Relaxed structures: In2Ga3Sb5

The amount of Ge in In2Ga3Sb5 was varied, by putting it in place of one Sb atom (next to 4 Ga) in cells of 20 and 10 atoms. In each cell the atoms and the lattice relaxed.

In2Ga3Sb5 (Imm2), relaxed in LDA (CP2K):
{"group": "Imm2", "cell": {"a": 4.398, "b": 22.035, "c": 6.206}, "sites": [["Ga", "2a", 0, 0, 0.0027], ["Ga", "4d", 0, 0.4057, 0.0006], ["In", "4d", 0, 0.1973, 0.9997], ["Sb", "2b", 0, 0.5, 0.262], ["Sb", "4d", 0, 0.0944, 0.2622], ["Sb", "4d", 0, 0.3058, 0.2301]]}

Ge substituting for Sb (next to 4 Ga) in In2Ga3Sb5 (Imm2), 10% Ge, relaxed in r2SCAN (VASP):
20
Lattice="4.3848 0 -6.2445 4.4146 0 6.2655 -2.2073 -11.0909 -3.1328" pbc="T T T"
Sb 2.204 -9.041 -4.758
Sb 2.183 -4.299 -4.553
In 2.186 -6.733 -3.144
Ga 2.198 -2.067 -3.113
Sb 4.411 -2.05 -1.625
Sb -0.012 -6.831 -1.412
Sb 4.391 -6.792 -1.42
Ga 0.008 -9.16 -0.096
Ga 4.405 -9.024 0.02
In 0.011 -4.375 -0.027
In 4.394 -4.357 -0.011
Ga 0.15 0 0.08
Ga 4.268 0 0.091
Sb 2.179 -9.036 1.498
Ge 2.199 0 1.498
Sb 6.6 0 1.477
Sb 2.195 -4.259 1.721
Ga 2.215 -1.931 3.036
In 2.218 -6.716 3.106
Sb 4.386 -2.055 4.631

Ge substituting for Sb (next to 4 Ga) in In2Ga3Sb5 (Imm2), 10% Ge, relaxed in PBEsol (GPAW):
20
Lattice="4.3613 0 -6.2069 4.392 0 6.2286 -2.196 -11.0226 -3.1143" pbc="T T T"
Sb 2.192 -8.976 -4.727
Sb 2.172 -4.277 -4.534
In 2.174 -6.686 -3.127
Ga 2.185 -2.057 -3.095
Sb 4.388 -2.047 -1.612
Sb -0.009 -6.781 -1.405
Sb 4.368 -6.746 -1.42
Ga 0.008 -9.093 -0.087
Ga 4.381 -8.966 0.019
In 0.016 -4.35 -0.025
In 4.37 -4.337 -0.012
Ga 0.14 0 0.078
Ga 4.248 0 0.087
Sb 2.167 -8.972 1.494
Ge 2.185 0 1.491
Sb 6.563 0 1.464
Sb 2.187 -4.242 1.709
Ga 2.204 -1.93 3.027
In 2.212 -6.673 3.089
Sb 4.363 -2.051 4.608

Ge substituting for Sb (next to 4 Ga) in In2Ga3Sb5 (Imm2), 10% Ge, relaxed in LDA (CP2K):
20
Lattice="4.3307 0 -6.1501 4.3522 0 6.1653 -2.1761 -10.9621 -3.0826" pbc="T T T"
Sb 2.179 -8.934 -4.682
Sb 2.16 -4.247 -4.486
In 2.158 -6.65 -3.101
Ga 2.168 -2.043 -3.067
Sb 4.355 -2.028 -1.599
Sb -0.008 -6.755 -1.387
Sb 4.337 -6.715 -1.404
Ga 0.004 -9.054 -0.093
Ga 4.344 -8.919 0.016
In 0.013 -4.328 -0.032
In 4.334 -4.312 -0.019
Ga 0.143 0 0.08
Ga 4.209 0 0.087
Sb 6.512 0 1.449
Sb 2.149 -8.93 1.478
Ge 2.171 0 1.477
Sb 2.168 -4.207 1.695
Ga 2.18 -1.909 2.99
In 2.189 -6.634 3.05
Sb 4.326 -2.032 4.56

Ge substituting for Sb (next to 4 Ga) in In2Ga3Sb5 (Imm2), 20% Ge, relaxed in r2SCAN (VASP):
10
Lattice="-4.3478 0 0 0 0 -6.2062 2.1739 -11.0678 -3.1031" pbc="T T T"
Sb 0 -6.832 -7.599
Ga 0 -9.165 -6.283
In 0 -4.356 -6.263
Ga 0 0 -6.031
Ge -2.174 0 -4.756
Sb -2.174 -9.059 -4.717
Sb -2.174 -4.236 -4.495
In -2.174 -6.712 -3.16
Ga -2.174 -1.903 -3.179
Sb 0 -2.009 -1.614

Ge substituting for Sb (next to 4 Ga) in In2Ga3Sb5 (Imm2), 20% Ge, relaxed in PBEsol (GPAW):
10
Lattice="-4.3288 0 0 0 0 -6.176 2.1644 -10.9982 -3.088" pbc="T T T"
Sb 0 -6.782 -7.565
Ga 0 -9.101 -6.246
In 0 -4.332 -6.229
Ga 0 0 -6.009
Sb -2.164 -8.992 -4.692
Ge -2.164 0 -4.741
Sb -2.164 -4.216 -4.477
Ga -2.164 -1.897 -3.159
In -2.164 -6.666 -3.141
Sb 0 -2.006 -1.604

Ge substituting for Sb (next to 4 Ga) in In2Ga3Sb5 (Imm2), 20% Ge, relaxed in LDA (CP2K):
10
Lattice="-4.2871 0 0 0 0 -6.1252 2.1436 -10.9157 -3.0626" pbc="T T T"
Sb 0 -6.743 -7.499
Ga 0 -9.046 -6.198
In 0 -4.299 -6.184
Ga 0 0 -5.951
Sb -2.144 -8.936 -4.654
Ge -2.144 0 -4.7
Sb -2.144 -4.173 -4.436
In -2.144 -6.617 -3.121
Ga -2.144 -1.87 -3.136
Sb 0 -1.98 -1.591
